Relaxed structures: V3S4

In V3S4, one S atom in 16 (4-fold site) was replaced by N, Br or Te. All runs used one cell of 28 atoms, in which the atoms and the lattice relaxed.

V3S4 (P63/m), relaxed in HSE12:
{"group": "P6_3/m", "cell": {"a": 9.086, "c": 3.16}, "sites": [["S", "2d", "1/3", "2/3", 0.75], ["S", "6h", 0.0566, 0.7104, 0.25], ["V", "6h", 0.1065, 0.4874, 0.25]]}

N substituting for S (4-fold site) in V3S4 (P63/m), 1 in 16, relaxed in r2SCAN:
28
Lattice="0 0 6.429 9.1115 0.0315 0 -4.528 7.8505 0" pbc="T T T"
S 6.219 0.393 0.804
V 3.978 0.889 0.804
N 1.867 2.885 0.804
V 6.374 2.949 0.804
V 3.445 4.043 0.804
S 5.665 5.157 0.804
S -0.013 5.252 0.804
V 1.227 3.755 2.302
S 4.57 2.608 2.398
S -1.075 2.703 2.394
V -1.82 4.903 2.428
S 2.724 5.515 2.429
V 0.631 6.982 2.436
S -1.648 7.474 2.4
S 6.223 0.423 4.018
V 3.948 0.882 4.018
S 1.819 2.292 4.018
V 6.399 2.953 4.018
V 3.378 3.989 4.018
S 5.641 5.149 4.018
S 0.005 5.215 4.018
S 4.57 2.608 5.638
S -1.075 2.703 5.643
V -1.82 4.903 5.608
S 2.724 5.515 5.607
V 0.631 6.982 5.6
S -1.648 7.474 5.636
V 1.227 3.755 5.734

N substituting for S (4-fold site) in V3S4 (P63/m), 1 in 16, relaxed in PBEsol:
28
Lattice="0 0 6.3837 8.938 0.129 0 -4.3568 7.5757 0" pbc="T T T"
S 5.964 0.48 0.798
V 3.692 1.097 0.798
N 2.064 2.575 0.798
V 6.264 2.898 0.798
V 3.461 3.968 0.798
S 0.048 5.076 0.798
S 5.615 5.113 0.798
V 1.264 3.667 2.196
S -0.992 2.554 2.356
S 4.534 2.616 2.411
V -1.678 4.775 2.403
S 2.734 5.438 2.393
V 0.67 6.712 2.397
S -1.584 7.254 2.388
S 6.058 0.445 3.99
V 3.805 0.964 3.99
S 1.82 2.295 3.99
V 6.315 2.886 3.99
V 3.429 3.939 3.99
S 0.094 5.005 3.99
S 5.614 5.092 3.99
S -0.992 2.554 5.624
S 4.534 2.616 5.569
V -1.678 4.775 5.577
S 2.734 5.438 5.587
V 0.67 6.712 5.582
S -1.584 7.254 5.591
V 1.264 3.667 5.784

Br substituting for S (4-fold site) in V3S4 (P63/m), 1 in 16, relaxed in r2SCAN:
28
Lattice="0 0 6.4661 9.113 -0.0958 0 -4.6392 8.0016 0" pbc="T T T"
S 6.293 0.375 0.808
V 4.039 0.784 0.808
Br 1.593 2.162 0.808
V 6.321 2.927 0.808
V 3.319 4.051 0.808
S 5.579 5.12 0.808
S -0.025 5.274 0.808
S 4.506 2.591 2.401
V -1.888 5.012 2.414
S 2.691 5.596 2.424
V 0.596 7.068 2.379
S -1.673 7.527 2.422
S -1.164 2.82 2.455
V 1.14 3.898 2.577
S 6.207 0.373 4.041
V 3.956 0.858 4.041
S 1.795 2.274 4.041
V 6.297 2.922 4.041
V 3.295 4.049 4.041
S 5.589 5.127 4.041
S -0.043 5.357 4.041
V 1.14 3.898 5.506
S -1.164 2.82 5.628
S 4.506 2.591 5.681
V -1.888 5.012 5.668
S 2.691 5.596 5.658
V 0.596 7.068 5.704
S -1.673 7.527 5.66

Br substituting for S (4-fold site) in V3S4 (P63/m), 1 in 16, relaxed in PBEsol:
28
Lattice="0 0 6.3977 8.9796 -0.0715 0 -4.5516 7.8482 0" pbc="T T T"
S 6.187 0.379 0.8
V 3.959 0.829 0.8
Br 1.576 2.124 0.8
V 6.213 2.849 0.8
V 3.326 3.972 0.8
S 5.506 5.044 0.8
S -0.007 5.167 0.8
S 4.449 2.563 2.378
S -1.132 2.75 2.429
V -1.822 4.947 2.388
S 2.668 5.513 2.4
V 0.619 6.894 2.372
S -1.636 7.394 2.396
V 1.088 3.849 2.534
S 6.121 0.386 3.999
V 3.881 0.896 3.999
S 1.781 2.247 3.999
V 6.188 2.854 3.999
V 3.315 3.983 3.999
S 5.517 5.06 3.999
S -0.042 5.262 3.999
V 1.088 3.849 5.463
S 4.449 2.563 5.619
S -1.132 2.75 5.568
V -1.822 4.947 5.609
S 2.668 5.513 5.597
V 0.619 6.894 5.625
S -1.636 7.394 5.601

Te substituting for S (4-fold site) in V3S4 (P63/m), 1 in 16, relaxed in r2SCAN:
28
Lattice="0 0 6.5029 9.1193 -0.1329 0 -4.6743 8.0015 0" pbc="T T T"
S 6.278 0.339 0.813
V 4.034 0.802 0.813
Te 1.486 1.974 0.813
V 6.285 2.879 0.813
V 3.32 3.993 0.813
S 5.596 5.092 0.813
S -0.046 5.284 0.813
S 4.491 2.575 2.423
V -1.882 5.041 2.442
S 2.69 5.559 2.431
V 0.596 7.012 2.425
S -1.656 7.521 2.446
S -1.209 2.843 2.468
V 1.085 3.901 2.544
S 6.222 0.353 4.064
V 3.974 0.863 4.064
S 1.761 2.307 4.064
V 6.259 2.895 4.064
V 3.305 4.032 4.064
S 5.589 5.106 4.064
S -0.064 5.335 4.064
V 1.085 3.901 5.584
S 4.491 2.575 5.705
S -1.209 2.843 5.661
V -1.882 5.041 5.686
S 2.69 5.559 5.698
V 0.596 7.012 5.704
S -1.656 7.521 5.683

Te substituting for S (4-fold site) in V3S4 (P63/m), 1 in 16, relaxed in PBEsol:
28
Lattice="0 0 6.4162 8.9906 -0.1136 0 -4.5931 7.8799 0" pbc="T T T"
S 6.202 0.348 0.802
V 3.977 0.826 0.802
Te 1.464 1.942 0.802
V 6.189 2.823 0.802
V 3.316 3.937 0.802
S 5.511 5.029 0.802
S -0.032 5.201 0.802
S 4.433 2.55 2.387
S -1.17 2.785 2.437
V -1.824 4.982 2.402
S 2.657 5.496 2.401
V 0.611 6.883 2.395
S -1.633 7.411 2.41
V 1.036 3.87 2.513
S 6.136 0.37 4.01
V 3.899 0.892 4.01
S 1.759 2.277 4.01
V 6.155 2.84 4.01
V 3.318 3.974 4.01
S 5.514 5.049 4.01
S -0.067 5.268 4.01
V 1.036 3.87 5.507
S 4.433 2.55 5.633
S -1.17 2.785 5.584
V -1.824 4.982 5.618
S 2.657 5.496 5.619
V 0.611 6.883 5.625
S -1.633 7.411 5.61

Te substituting for S (4-fold site) in V3S4 (P63/m), 1 in 16, relaxed in HSE12:
28
Lattice="0 0 6.3477 9.155 -0.1124 0 -4.6751 7.9657 0" pbc="T T T"
S 6.307 0.384 0.793
V 4.065 0.767 0.793
Te 1.519 1.918 0.793
V 6.376 2.956 0.793
V 3.259 3.977 0.793
S 5.582 5.103 0.793
S -0.049 5.281 0.793
S 4.531 2.581 2.374
S -1.159 2.824 2.405
V 1.164 3.873 2.438
V -1.933 4.961 2.378
S 2.691 5.568 2.372
V 0.579 7.063 2.382
S -1.666 7.462 2.386
S 6.287 0.397 3.967
V 4.033 0.787 3.967
S 1.78 2.286 3.967
V 6.354 2.973 3.967
V 3.259 4.024 3.967
S 5.583 5.124 3.967
S -0.052 5.304 3.967
S -1.159 2.824 5.53
V 1.164 3.873 5.496
S -1.666 7.462 5.549
S 4.531 2.581 5.56
V -1.933 4.961 5.556
S 2.691 5.568 5.563
V 0.579 7.063 5.553
